Crystal record: ZrCuIn (F-43m)

This crystal was derived from ZrAuIn (F-43m) by replacing Au by Cu.

How was it computed?
The geometry is from r2SCAN (our DFT code, 500 eV cutoff) under symmetry constraints. Single-point runs followed with RPA@r2SCAN (VASP). Values from the hybrid HSE06 (our DFT code) and PBEsol (VASP) follow a separate relaxation.

Computing times, on virtual CPUs of a shared AMD EPYC server
Method | k-points | One run
r2SCAN (our DFT code) | 10×10×10 | 24 s on 1 CPU
r2SCAN (GPAW) | 10×10×10 | not given
PBEsol (VASP) | 10×10×10 | not given
SCAN (GPAW) | 10×10×10 | not given
HSE06 (our DFT code) | 10×10×10 | 40 s on 6 CPUs
HSEsol (our DFT code) | 10×10×10 | 34 s on 6 CPUs
RPA@r2SCAN (VASP) | n/a | not given
One run is the wall time to compute the 3-atom cell from scratch, at fixed geometry with those k-points, plus any analysis of its bands, orbitals and charges, which differs between methods. The RPA's time for a cell covers about twenty starts of its program, on the primitive cell and several k-meshes, which count as one run.

The RPA's numerical error is about 5 meV per atom in a crystal with a clear gap and 15 in one without, or at times three times that, so it doesn't resolve smaller differences. HSE06 tends to make a metal's bands too wide and its moments too large, so a GGA is often nearer to measurement. The density of states is a broadened average over interpolated bands, and can be 20% or more from the value at the Fermi level itself.

Where are the atoms?
The crystal is cubic (F-43m). Its primitive cell in POSCAR format:
ZrCuIn
1.0
0 3.1005 3.1005
3.1005 0 3.1005
3.1005 3.1005 0
Zr In Cu
1 1 1
Direct
0 0 0
0.5 0.5 0.5
0.75 0.75 0.75

What is known of its stability?
At 0 K, r2SCAN finds no imaginary vibration at the zone centre.

What does the calculation predict?
Property | Method and value
Band gap (eV) | r2SCAN gives 0.05, HSE06 gives 0.00, PBEsol gives 0.00
Formation energy (eV/atom) | r2SCAN gives −0.334, HSE06 gives −0.282, PBEsol gives −0.267, RPA@r2SCAN gives −0.270
Volume per atom (Å³) | r2SCAN gives 19.87, HSE06 gives 19.92, PBEsol gives 19.41
Bulk modulus (GPa) | HSE06 gives 106, PBEsol gives 111
Density of states at E_F (states/eV per atom) | HSE06 gives 0.13, PBEsol gives 0.16
Shear modulus (GPa) | HSE06 gives 61, PBEsol gives 60

The r2SCAN gap is so narrow that the bands may be crossed or inverted. GAM in the program VASP disagrees on the formation energy, giving 0.204 eV/atom.